Relaxed structures: Mg4CdZnS6

Hydrostatic pressure was applied to Mg4CdZnS6. The atoms and the lattice relaxed at each pressure.

Mg4CdZnS6 (P2/m), relaxed in HSE06:
{"group": "P2/m", "cell": {"a": 6.408, "b": 3.695, "c": 9.039, "beta": 90.05}, "sites": [["Cd", "1e", 0.5, 0.5, 0], ["Mg", "2m", 0.3328, 0, 0.6669], ["Mg", "2n", 0.1661, 0.5, 0.3366], ["S", "1c", 0, 0, 0.5], ["S", "1h", 0.5, 0.5, 0.5], ["S", "2m", 0.3234, 0, 0.1727], ["S", "2n", 0.1572, 0.5, 0.8337], ["Zn", "1a", 0, 0, 0]]}

Mg4CdZnS6 (P2/m), relaxed in r2SCAN+D4:
{"group": "P2/m", "cell": {"a": 6.39, "b": 3.684, "c": 9.009, "beta": 90.06}, "sites": [["Cd", "1e", 0.5, 0.5, 0], ["Mg", "2m", 0.3328, 0, 0.6673], ["Mg", "2n", 0.1661, 0.5, 0.3365], ["S", "1c", 0, 0, 0.5], ["S", "1h", 0.5, 0.5, 0.5], ["S", "2m", 0.323, 0, 0.1724], ["S", "2n", 0.1568, 0.5, 0.8342], ["Zn", "1a", 0, 0, 0]]}

Mg4CdZnS6 (P2/m), at 2 GPa, relaxed in HSE06:
{"group": "P2/m", "cell": {"a": 6.359, "b": 3.667, "c": 8.969, "beta": 90.06}, "sites": [["Cd", "1e", 0.5, 0.5, 0], ["Mg", "2m", 0.3329, 0, 0.6671], ["Mg", "2n", 0.1662, 0.5, 0.337], ["S", "1c", 0, 0, 0.5], ["S", "1h", 0.5, 0.5, 0.5], ["S", "2m", 0.3232, 0, 0.173], ["S", "2n", 0.157, 0.5, 0.8334], ["Zn", "1a", 0, 0, 0]]}

Mg4CdZnS6 (P2/m), at 2 GPa, relaxed in PBEsol:
{"group": "P2/m", "cell": {"a": 6.33, "b": 3.65, "c": 8.914, "beta": 90.09}, "sites": [["Cd", "1e", 0.5, 0.5, 0], ["Mg", "2m", 0.3331, 0, 0.6685], ["Mg", "2n", 0.1662, 0.5, 0.3369], ["S", "1c", 0, 0, 0.5], ["S", "1h", 0.5, 0.5, 0.5], ["S", "2m", 0.3217, 0, 0.1709], ["S", "2n", 0.1564, 0.5, 0.8354], ["Zn", "1a", 0, 0, 0]]}

Mg4CdZnS6 (P2/m), at 2 GPa, relaxed in r2SCAN:
{"group": "P2/m", "cell": {"a": 6.366, "b": 3.67, "c": 8.975, "beta": 90.07}, "sites": [["Cd", "1e", 0.5, 0.5, 0], ["Mg", "2m", 0.3329, 0, 0.6674], ["Mg", "2n", 0.1661, 0.5, 0.3367], ["S", "1c", 0, 0, 0.5], ["S", "1h", 0.5, 0.5, 0.5], ["S", "2m", 0.3228, 0, 0.1726], ["S", "2n", 0.1567, 0.5, 0.834], ["Zn", "1a", 0, 0, 0]]}

Mg4CdZnS6 (P2/m), at 2 GPa, relaxed in r2SCAN+D4:
{"group": "P2/m", "cell": {"a": 6.342, "b": 3.656, "c": 8.941, "beta": 90.07}, "sites": [["Cd", "1e", 0.5, 0.5, 0], ["Mg", "2m", 0.3329, 0, 0.6675], ["Mg", "2n", 0.1662, 0.5, 0.3369], ["S", "1c", 0, 0, 0.5], ["S", "1h", 0.5, 0.5, 0.5], ["S", "2m", 0.3227, 0, 0.1727], ["S", "2n", 0.1567, 0.5, 0.8339], ["Zn", "1a", 0, 0, 0]]}

Mg4CdZnS6 (P2/m), at 4 GPa, relaxed in HSE06:
{"group": "P2/m", "cell": {"a": 6.315, "b": 3.641, "c": 8.905, "beta": 90.07}, "sites": [["Cd", "1e", 0.5, 0.5, 0], ["Mg", "2m", 0.333, 0, 0.6673], ["Mg", "2n", 0.1662, 0.5, 0.3373], ["S", "1c", 0, 0, 0.5], ["S", "1h", 0.5, 0.5, 0.5], ["S", "2m", 0.3229, 0, 0.1732], ["S", "2n", 0.1568, 0.5, 0.8332], ["Zn", "1a", 0, 0, 0]]}

Mg4CdZnS6 (P2/m), at 4 GPa, relaxed in PBEsol:
{"group": "P2/m", "cell": {"a": 6.286, "b": 3.624, "c": 8.85, "beta": 90.1}, "sites": [["Cd", "1e", 0.5, 0.5, 0], ["Mg", "2m", 0.3332, 0, 0.6686], ["Mg", "2n", 0.1663, 0.5, 0.3372], ["S", "1c", 0, 0, 0.5], ["S", "1h", 0.5, 0.5, 0.5], ["S", "2m", 0.3216, 0, 0.1712], ["S", "2n", 0.1561, 0.5, 0.8351], ["Zn", "1a", 0, 0, 0]]}

Mg4CdZnS6 (P2/m), at 4 GPa, relaxed in r2SCAN:
{"group": "P2/m", "cell": {"a": 6.322, "b": 3.644, "c": 8.912, "beta": 90.07}, "sites": [["Cd", "1e", 0.5, 0.5, 0], ["Mg", "2m", 0.333, 0, 0.6676], ["Mg", "2n", 0.1662, 0.5, 0.3371], ["S", "1c", 0, 0, 0.5], ["S", "1h", 0.5, 0.5, 0.5], ["S", "2m", 0.3226, 0, 0.1728], ["S", "2n", 0.1565, 0.5, 0.8338], ["Zn", "1a", 0, 0, 0]]}

Mg4CdZnS6 (P2/m), at 4 GPa, relaxed in r2SCAN+D4:
{"group": "P2/m", "cell": {"a": 6.299, "b": 3.631, "c": 8.88, "beta": 90.07}, "sites": [["Cd", "1e", 0.5, 0.5, 0], ["Mg", "2m", 0.333, 0, 0.6676], ["Mg", "2n", 0.1662, 0.5, 0.3373], ["S", "1c", 0, 0, 0.5], ["S", "1h", 0.5, 0.5, 0.5], ["S", "2m", 0.3225, 0, 0.1729], ["S", "2n", 0.1565, 0.5, 0.8337], ["Zn", "1a", 0, 0, 0]]}

Mg4CdZnS6 (P2/m), at 8 GPa, relaxed in HSE06:
{"group": "P2/m", "cell": {"a": 6.237, "b": 3.596, "c": 8.793, "beta": 90.07}, "sites": [["Cd", "1e", 0.5, 0.5, 0], ["Mg", "2m", 0.3331, 0, 0.6675], ["Mg", "2n", 0.1663, 0.5, 0.338], ["S", "1c", 0, 0, 0.5], ["S", "1h", 0.5, 0.5, 0.5], ["S", "2m", 0.3226, 0, 0.1737], ["S", "2n", 0.1565, 0.5, 0.8328], ["Zn", "1a", 0, 0, 0]]}

Mg4CdZnS6 (P2/m), at 8 GPa, relaxed in PBEsol:
{"group": "P2/m", "cell": {"a": 6.208, "b": 3.579, "c": 8.738, "beta": 90.1}, "sites": [["Cd", "1e", 0.5, 0.5, 0], ["Mg", "2m", 0.3333, 0, 0.6688], ["Mg", "2n", 0.1664, 0.5, 0.3379], ["S", "1c", 0, 0, 0.5], ["S", "1h", 0.5, 0.5, 0.5], ["S", "2m", 0.3213, 0, 0.1718], ["S", "2n", 0.1557, 0.5, 0.8347], ["Zn", "1a", 0, 0, 0]]}

Mg4CdZnS6 (P2/m), at 8 GPa, relaxed in r2SCAN:
{"group": "P2/m", "cell": {"a": 6.244, "b": 3.599, "c": 8.8, "beta": 90.08}, "sites": [["Cd", "1e", 0.5, 0.5, 0], ["Mg", "2m", 0.3331, 0, 0.6678], ["Mg", "2n", 0.1663, 0.5, 0.3378], ["S", "1c", 0, 0, 0.5], ["S", "1h", 0.5, 0.5, 0.5], ["S", "2m", 0.3222, 0, 0.1733], ["S", "2n", 0.1562, 0.5, 0.8334], ["Zn", "1a", 0, 0, 0]]}

Mg4CdZnS6 (P2/m), at 8 GPa, relaxed in r2SCAN+D4:
{"group": "P2/m", "cell": {"a": 6.223, "b": 3.587, "c": 8.77, "beta": 90.08}, "sites": [["Cd", "1e", 0.5, 0.5, 0], ["Mg", "2m", 0.3331, 0, 0.6678], ["Mg", "2n", 0.1663, 0.5, 0.3379], ["S", "1c", 0, 0, 0.5], ["S", "1h", 0.5, 0.5, 0.5], ["S", "2m", 0.3221, 0, 0.1734], ["S", "2n", 0.1561, 0.5, 0.8333], ["Zn", "1a", 0, 0, 0]]}
